Relaxed structures: Mg3NBi

In Mg3NBi, every Bi atom was replaced by As or Sb. Each began in the structure of Mg3NBi, and the atoms and the lattice relaxed within its symmetry.

Mg3NSb (Pm-3m), held on the lattice of Mg3NBi, relaxed in r2SCAN (VASP):
{"group": "Pm-3m", "cell": {"a": 4.387}, "sites": [["Mg", "3c", 0, 0.5, 0.5], ["N", "1b", 0.5, 0.5, 0.5], ["Sb", "1a", 0, 0, 0]]}

Mg3NSb (Pm-3m), held on the lattice of Mg3NBi, relaxed in LDA (GPAW):
{"group": "Pm-3m", "cell": {"a": 4.34}, "sites": [["Mg", "3c", 0, 0.5, 0.5], ["N", "1b", 0.5, 0.5, 0.5], ["Sb", "1a", 0, 0, 0]]}
